Relaxed structures: HfTi2SnS8

In HfTi2SnS8, one S atom in 32 (next to 1 Hf and 2 Ti) was replaced by As or Sb. All runs used one cell of 48 atoms, in which the atoms and the lattice relaxed.

HfTi2SnS8 (C2/m), relaxed in r2SCAN:
{"group": "C2/m", "cell": {"a": 12.444, "b": 7.005, "c": 7.359, "beta": 125.46}, "sites": [["Hf", "2b", 0, 0.5, 0], ["S", "4i", 0.2475, 0, 0.2296], ["S", "4i", 0.2498, 0.5, 0.2328], ["S", "8j", 0.0079, 0.247, 0.76], ["Sn", "2d", 0, 0.5, 0.5], ["Ti", "4e", 0.25, 0.25, 0]]}

HfTi2SnS8 (C2/m), relaxed in PBEsol:
{"group": "C2/m", "cell": {"a": 12.226, "b": 6.854, "c": 7.318, "beta": 125.13}, "sites": [["Hf", "2b", 0, 0.5, 0], ["S", "4i", 0.2441, 0, 0.2283], ["S", "4i", 0.2484, 0, 0.7632], ["S", "8j", 0.0071, 0.2409, 0.7617], ["Sn", "2d", 0, 0.5, 0.5], ["Ti", "4e", 0.25, 0.25, 0]]}

HfTi2SnS8 (C2/m), relaxed in r2SCAN+rVV10:
{"group": "C2/m", "cell": {"a": 12.355, "b": 6.962, "c": 7.3, "beta": 125.47}, "sites": [["Hf", "2b", 0, 0.5, 0], ["S", "4i", 0.2463, 0, 0.2309], ["S", "4i", 0.2489, 0, 0.7635], ["S", "8j", 0.0067, 0.2446, 0.7587], ["Sn", "2d", 0, 0.5, 0.5], ["Ti", "4e", 0.25, 0.25, 0]]}

HfTi2SnS8 (C2/m), relaxed in HSE06:
{"group": "C2/m", "cell": {"a": 12.457, "b": 6.992, "c": 7.358, "beta": 125.62}, "sites": [["Hf", "2b", 0, 0.5, 0], ["S", "4i", 0.248, 0, 0.2286], ["S", "4i", 0.2497, 0, 0.7682], ["S", "8j", 0.0087, 0.2474, 0.7596], ["Sn", "2d", 0, 0.5, 0.5], ["Ti", "4e", 0.25, 0.25, 0]]}

As substituting for S (next to 1 Hf and 2 Ti) in HfTi2SnS8 (C2/m), 1 in 32, relaxed in r2SCAN:
48
Lattice="-4.2178 6.9898 6.0383 4.2178 6.9898 -6.0383 -8.2554 -6.9898 -5.9136" pbc="T T T"
Sn -6.143 -3.492 -8.923
Sn -6.143 3.492 -8.923
As -4.157 0 -7.548
S -7.163 -1.728 -7.363
S -7.163 1.728 -7.363
S -0.91 5.214 -7.415
S -7.142 5.272 -7.36
S -4.134 3.495 -7.34
Ti 1.089 5.248 -5.998
Hf -8.252 -3.503 -5.909
Ti -5.145 -1.74 -5.94
Ti -5.145 1.74 -5.94
Hf -8.252 3.503 -5.909
Ti -5.147 5.236 -5.939
S 0.112 3.491 -4.613
S 3.096 5.274 -4.583
S 0.101 6.99 -4.598
S -6.139 -3.516 -4.53
S -3.138 -1.756 -4.536
S -6.126 0 -4.546
S -3.138 1.756 -4.536
S -6.139 3.516 -4.53
S -3.139 5.221 -4.523
S -6.135 6.99 -4.548
Sn -4.132 0 -2.945
Sn -4.132 6.99 -2.949
S -5.128 1.776 -1.377
S -2.132 3.484 -1.375
S -5.114 5.212 -1.376
S -2.113 6.99 -1.361
S -5.114 8.768 -1.376
S -2.132 10.495 -1.375
S -8.371 0 -1.314
S -2.123 0 -1.349
S -11.36 1.718 -1.321
S -8.352 3.495 -1.301
Ti -3.128 1.741 0.04
Ti -3.099 5.232 0.019
Ti -3.099 8.747 0.019
Hf -6.25 0 0.057
Ti -9.365 1.754 0.099
Hf -6.177 6.99 0.102
S -4.106 3.499 1.425
S -4.07 6.99 1.444
S -1.121 1.716 1.455
S -7.357 1.768 1.516
S -1.106 5.258 1.45
S -1.106 8.721 1.45

As substituting for S (next to 1 Hf and 2 Ti) in HfTi2SnS8 (C2/m), 1 in 32, relaxed in PBEsol:
48
Lattice="-4.1295 6.8372 6.05 4.1295 6.8372 -6.05 -8.0596 -6.8372 -5.909" pbc="T T T"
Sn -5.978 3.411 -8.933
As -4.085 0 -7.62
S -6.972 -1.624 -7.351
S -6.972 1.624 -7.351
S -0.926 1.776 -7.41
S -0.901 5.055 -7.4
S -6.985 5.189 -7.358
S -3.982 3.396 -7.328
Ti 1.074 5.135 -6.011
Hf -1.965 6.837 -5.961
Ti -5.027 -1.732 -5.893
Ti -5.027 1.732 -5.893
Ti -5.011 5.133 -5.947
S 0.082 3.422 -4.625
S 3.077 5.192 -4.617
S -6.041 6.837 -4.572
S 0.131 6.837 -4.572
S -5.99 -3.434 -4.504
S -6.02 0 -4.542
S -3.041 1.76 -4.53
S -5.99 3.434 -4.504
S -3.05 5.067 -4.528
Sn -4.035 0 -2.922
Sn -10.108 3.427 -2.883
Sn -4.061 6.837 -2.941
S -5.03 1.782 -1.35
S -2.098 3.424 -1.411
S -5.056 5.061 -1.36
S -2.042 6.837 -1.356
S -2.098 10.251 -1.411
S -8.169 0 -1.332
S -2.021 0 -1.333
S -11.115 1.648 -1.308
S -8.111 3.442 -1.278
Ti -3.055 1.702 0.039
Hf -0.007 3.415 -0.019
Ti -3.033 5.118 0.026
Ti -3.033 8.556 0.026
Hf -0.007 10.259 -0.019
Ti -9.14 1.705 0.103
Hf -6.044 6.837 0.124
S -1.053 1.645 1.433
S -4.047 3.415 1.425
S -1.068 5.192 1.431
S -1.068 8.483 1.431
S -7.179 1.77 1.522
S -7.17 5.077 1.52
S -3.983 6.837 1.476

As substituting for S (next to 1 Hf and 2 Ti) in HfTi2SnS8 (C2/m), 1 in 32, relaxed in r2SCAN+rVV10:
48
Lattice="-4.1818 6.9424 5.9925 4.1818 6.9424 -5.9925 -8.1911 -6.9424 -5.8732" pbc="T T T"
Sn -6.094 -3.467 -8.861
Sn -6.094 3.467 -8.861
As -4.124 0 -7.523
S -0.91 1.781 -7.365
S -0.916 5.161 -7.368
S -7.113 -1.694 -7.322
S -7.113 1.694 -7.322
S -4.08 3.466 -7.295
S -7.097 5.252 -7.316
Ti 1.081 5.212 -5.956
Hf -8.189 -3.474 -5.874
Ti -5.103 -1.725 -5.893
Ti -5.103 1.725 -5.893
Hf -8.189 3.474 -5.874
Ti -5.107 5.199 -5.899
S 0.089 3.469 -4.57
S -6.091 -3.488 -4.479
S -3.104 -1.766 -4.487
S -6.105 0 -4.504
S -3.104 1.766 -4.487
S -6.091 3.488 -4.479
S -3.106 5.169 -4.482
S 3.084 5.252 -4.548
S -6.109 6.942 -4.513
S 0.102 6.942 -4.543
Sn -4.101 0 -2.923
Sn -4.104 6.942 -2.927
S -5.098 1.782 -1.375
S -2.118 3.465 -1.39
S -5.091 5.161 -1.373
S -2.078 6.942 -1.359
S -2.118 10.42 -1.39
S -8.302 0 -1.33
S -2.084 0 -1.35
S -11.279 1.691 -1.324
S -8.262 3.476 -1.302
Ti -3.101 1.73 0.036
Ti -3.078 5.198 0.02
Ti -3.078 8.687 0.02
Hf -6.198 0 0.058
Ti -9.288 1.743 0.094
Hf -6.135 6.942 0.107
S -1.097 1.69 1.444
S -4.093 3.473 1.422
S -1.088 5.241 1.447
S -1.088 8.644 1.447
S -7.288 1.773 1.511
S -4.039 6.942 1.456

As substituting for S (next to 1 Hf and 2 Ti) in HfTi2SnS8 (C2/m), 1 in 32, relaxed in HSE06:
48
Lattice="-4.2343 6.9722 6.0254 4.2343 6.9722 -6.0254 -8.2665 -6.9722 -5.8861" pbc="T T T"
Sn -6.147 -3.482 -8.889
Sn -6.147 3.482 -8.889
As -4.17 0 -7.514
S -0.887 5.205 -7.4
S -7.163 -1.73 -7.336
S -7.163 1.73 -7.336
S -4.151 3.481 -7.307
S -7.135 5.258 -7.332
Ti 1.1 5.234 -5.978
Hf -8.26 -3.499 -5.877
Ti -5.157 -1.727 -5.909
Ti -5.157 1.727 -5.909
Hf -8.26 3.499 -5.877
Ti -5.149 5.22 -5.916
S 0.126 3.48 -4.607
S 3.095 5.264 -4.568
S 0.113 6.972 -4.589
S -6.141 -3.515 -4.508
S -3.151 -1.75 -4.521
S -6.137 0 -4.523
S -3.151 1.75 -4.521
S -6.141 3.515 -4.508
S -3.151 5.208 -4.506
S -6.131 6.972 -4.532
Sn -4.133 0 -2.936
Sn -4.137 6.972 -2.938
S -5.122 1.767 -1.374
S -2.142 3.471 -1.36
S -5.106 5.2 -1.37
S -2.125 6.972 -1.354
S -5.106 8.745 -1.37
S -2.142 10.473 -1.36
S -8.399 0 -1.295
S -2.137 0 -1.339
S -11.37 1.714 -1.307
S -8.385 3.491 -1.281
Ti -3.134 1.738 0.047
Ti -3.101 5.218 0.021
Ti -3.101 8.726 0.021
Hf -6.264 0 0.061
Ti -9.384 1.752 0.11
Hf -6.186 6.972 0.102
S -4.109 3.492 1.418
S -4.068 6.972 1.437
S -1.139 1.708 1.458
S -7.385 1.764 1.519
S -1.121 5.241 1.451
S -1.121 8.703 1.451

Sb substituting for S (next to 1 Hf and 2 Ti) in HfTi2SnS8 (C2/m), 1 in 32, relaxed in r2SCAN:
48
Lattice="-4.2361 7.0963 6.2461 4.2361 7.0963 -6.2461 -8.3455 -7.0963 -6.1533" pbc="T T T"
Sb -4.087 0 -9.736
S -1.013 5.303 -7.564
S -7.119 -1.79 -7.526
S -7.119 1.79 -7.526
S -4.276 3.56 -7.497
S -7.254 5.411 -7.502
Ti 0.876 5.384 -6.269
Ti -5.182 5.314 -6.192
Hf -2.132 7.096 -6.128
Ti -5.328 -2.042 -5.926
Ti -5.328 2.042 -5.926
S -6.114 0 -4.966
S -3.185 1.761 -4.959
S 0.164 3.547 -4.794
S 3.118 5.295 -4.76
S 0.038 7.096 -4.773
S -3.27 5.348 -4.673
S -6.286 -3.637 -4.643
S -6.286 3.637 -4.643
S -6.136 7.096 -4.639
Sn -4.171 0 -3.146
Sn -4.007 7.096 -2.891
S -2.145 3.492 -1.359
S -2.145 10.701 -1.359
S -8.468 0 -1.296
S -2.255 0 -1.296
S -11.49 1.685 -1.256
S -5.249 1.793 -1.317
S -8.512 3.536 -1.251
S -5.128 5.368 -1.339
S -2.069 7.096 -1.321
S -5.128 8.824 -1.339
Hf -0.002 3.571 -0.078
Hf -0.002 10.621 -0.078
Ti -3.36 1.712 -0.023
Ti -3.03 5.231 0.047
Ti -3.03 8.962 0.047
Ti -9.418 1.782 0.054
Hf -5.931 7.096 0.286
S -7.421 5.336 1.287
S -1.087 5.295 1.441
S -1.087 8.898 1.441
S -1.118 1.801 1.486
S -4.072 3.549 1.452
S -7.506 1.749 1.573
S -3.959 7.096 1.563
Sn -2.185 3.709 3.22
Sn -2.185 10.484 3.22

Sb substituting for S (next to 1 Hf and 2 Ti) in HfTi2SnS8 (C2/m), 1 in 32, relaxed in PBEsol:
48
Lattice="-4.173 6.9657 6.1888 4.173 6.9657 -6.1888 -8.2075 -6.9657 -6.0875" pbc="T T T"
Sb -4.026 0 -9.576
S -0.999 5.176 -7.527
S -6.996 -1.719 -7.449
S -6.996 1.719 -7.449
S -4.169 3.481 -7.438
S -7.166 5.356 -7.434
Ti 0.877 5.278 -6.21
Ti -5.109 5.242 -6.132
Hf -2.102 6.966 -6.095
Ti -5.225 -2.023 -5.861
Ti -5.225 2.023 -5.861
S -6.022 0 -4.907
S -3.108 1.77 -4.868
S 0.133 3.489 -4.744
S 3.044 5.192 -4.719
S 0.038 6.966 -4.717
S -6.19 -3.595 -4.572
S -6.19 3.595 -4.572
S -3.197 5.214 -4.648
S -6.031 6.966 -4.603
Sn -4.102 0 -3.093
Sn -10.361 -3.321 -2.89
Sn -10.361 3.321 -2.89
Sn -3.927 6.966 -2.867
S -2.12 3.435 -1.375
S -2.12 10.496 -1.375
S -8.336 0 -1.335
S -2.176 0 -1.296
S -5.172 1.79 -1.338
S -5.061 5.243 -1.307
S -1.99 6.966 -1.287
S -5.061 8.689 -1.307
S -11.339 1.61 -1.245
S -8.342 3.484 -1.25
Hf -0.002 3.504 -0.082
Hf -0.002 10.427 -0.082
Ti -3.296 1.688 -0.021
Ti -2.982 5.144 0.048
Ti -2.982 8.787 0.048
Ti -9.282 1.724 0.057
Hf -5.839 6.966 0.309
S -7.281 5.196 1.32
S -4.04 3.477 1.445
S -1.056 5.231 1.44
S -1.056 8.7 1.44
S -7.37 1.751 1.54
S -1.129 1.774 1.47
S -3.875 6.966 1.585

Sb substituting for S (next to 1 Hf and 2 Ti) in HfTi2SnS8 (C2/m), 1 in 32, relaxed in r2SCAN+rVV10:
48
Lattice="-4.209 7.0299 6.1495 4.209 7.0299 -6.1495 -8.2747 -7.0299 -6.0462" pbc="T T T"
Sb -4.049 0 -9.485
S -0.997 5.234 -7.498
S -7.065 -1.746 -7.414
S -7.065 1.746 -7.414
S -4.201 3.506 -7.417
S -7.218 5.372 -7.413
Ti 0.882 5.328 -6.173
Ti -5.153 5.296 -6.085
Hf -2.125 7.03 -6.061
Ti -5.261 -2.045 -5.825
Ti -5.261 2.045 -5.825
S -6.062 0 -4.854
S -3.137 1.774 -4.803
S 0.147 3.526 -4.688
S 3.094 5.261 -4.672
S 0.038 7.03 -4.681
S -3.215 5.273 -4.606
S -6.098 7.03 -4.577
S -6.235 -3.616 -4.53
S -6.235 3.616 -4.53
Sn -4.143 0 -3.081
Sn -10.433 -3.373 -2.87
Sn -10.433 3.373 -2.87
Sn -3.974 7.03 -2.859
S -2.133 3.472 -1.368
S -2.133 10.588 -1.368
S -8.393 0 -1.34
S -2.21 0 -1.317
S -11.427 1.658 -1.264
S -5.206 1.796 -1.348
S -8.411 3.524 -1.268
S -5.111 5.301 -1.314
S -2.028 7.03 -1.295
S -5.111 8.759 -1.314
Hf 0 3.543 -0.075
Hf 0 10.517 -0.075
Ti -3.327 1.702 -0.023
Ti -3.016 5.193 0.05
Ti -3.016 8.867 0.05
Ti -9.363 1.734 0.064
Hf -5.901 7.03 0.307
S -7.346 5.256 1.347
S -7.424 1.757 1.544
S -1.115 1.769 1.477
S -4.062 3.504 1.462
S -1.072 5.262 1.454
S -1.072 8.798 1.454
S -3.934 7.03 1.585

Sb substituting for S (next to 1 Hf and 2 Ti) in HfTi2SnS8 (C2/m), 1 in 32, relaxed in HSE06:
48
Lattice="-4.2438 7.0918 6.3311 4.2438 7.0918 -6.3311 -8.347 -7.0918 -6.2277" pbc="T T T"
Sb -4.092 0 -9.926
S -7.098 -1.82 -7.621
S -7.098 1.82 -7.621
S -1.015 5.299 -7.579
S -4.278 3.603 -7.527
S -7.234 5.426 -7.544
Ti -5.187 5.298 -6.251
Ti 0.877 5.391 -6.341
Hf -2.119 7.092 -6.165
Ti -5.34 -2.032 -6.021
Ti -5.34 2.032 -6.021
S -6.113 0 -5.095
S -3.195 1.746 -5.1
S 0.183 3.517 -4.894
S 0.058 7.092 -4.832
S -6.281 -3.614 -4.723
S -6.281 3.614 -4.723
S -3.306 5.362 -4.695
S -6.131 7.092 -4.67
S -3.306 8.821 -4.695
Sn -4.166 0 -3.211
Sn -3.998 7.092 -2.908
S -2.157 3.471 -1.352
S -5.107 5.37 -1.378
S -5.107 8.814 -1.378
S -2.157 10.713 -1.352
S -2.086 7.092 -1.346
S -8.488 0 -1.238
S -2.264 0 -1.24
S -11.478 1.666 -1.213
S -5.259 1.793 -1.248
S -8.522 3.489 -1.196
Hf -0.004 3.562 -0.085
Hf -0.004 10.621 -0.085
Ti -3.367 1.701 -0.01
Ti -3.024 5.21 0.049
Ti -3.024 8.973 0.049
Ti -9.431 1.794 0.08
Hf -5.932 7.092 0.249
S -7.439 5.346 1.231
S -4.061 3.575 1.437
S -1.09 5.312 1.398
S -1.09 8.872 1.398
S -1.121 1.82 1.5
S -3.956 7.092 1.532
S -1.121 12.364 1.5
Sn -2.186 3.759 3.258
Sn -2.186 10.425 3.258
